Relaxed structures: PdPTe

Films of PdPTe with (010) faces were cut to different thicknesses. Each has the bulk's composition, and bare surfaces. Indices refer to the conventional cell of the ordered crystal (Cm). The in-plane lattice was held at the bulk's, and all atoms relaxed.

The (010) surface of PdPTe (Cm), 3.6 Å film, relaxed in LDA (VASP):
6
Lattice="4.604 0.0003 0 -0.4391 6.891 0 0 0 14.8151" pbc="T T F"
Te 2.916 5.143 5.882
Pd 4.351 3.414 7.331
P 1.283 1.78 7.357
P 1.063 5.226 7.458
Pd 4.131 6.859 7.484
Te 3.136 1.698 8.933

The (010) surface of PdPTe (Cm), 5.4 Å film, relaxed in LDA (VASP):
9
Lattice="4.604 0.0003 0 -0.4391 6.891 0 0 0 16.6301" pbc="T T F"
Te 2.773 5.325 6.384
P 1.042 1.396 6.759
Pd 0.13 3.534 6.89
Te 2.995 1.992 8.315
P 1.144 5.103 8.315
Pd -0.413 6.852 8.315
Pd 0.13 3.534 9.74
P 1.042 1.396 9.871
Te 2.773 5.325 10.246

The (010) surface of PdPTe (Cm), 7.3 Å film, relaxed in LDA (VASP):
12
Lattice="4.604 0.0003 0 -0.4391 6.891 0 0 0 18.4452" pbc="T T F"
Te 2.857 5.203 5.909
P 1.609 1.943 6.823
Pd 4.258 3.15 6.936
Pd 0.131 0.204 7.146
P 0.833 5.102 7.411
Te 3.026 1.626 8.797
Te 2.806 5.072 9.648
P 1.053 1.656 11.034
Pd -0.089 3.65 11.299
Pd 4.038 6.596 11.509
P 1.389 5.388 11.622
Te 3.077 1.757 12.536

The (010) surface of PdPTe (Cm), 9.1 Å film, relaxed in LDA (VASP):
15
Lattice="4.604 0.0003 0 -0.4391 6.891 0 0 0 20.2603" pbc="T T F"
Te 2.689 5.343 6.447
P 1.125 1.531 6.708
Pd 0.003 3.54 6.793
Pd -0.312 6.873 8.226
Te 3.087 2.016 8.275
P 1.018 4.918 8.37
P 1.065 1.223 10.13
Pd 0.018 3.402 10.13
Te 2.986 5.508 10.13
P 1.018 4.918 11.89
Te 3.087 2.016 11.985
Pd -0.312 6.873 12.034
Pd 0.003 3.54 13.467
P 1.125 1.531 13.552
Te 2.689 5.343 13.814
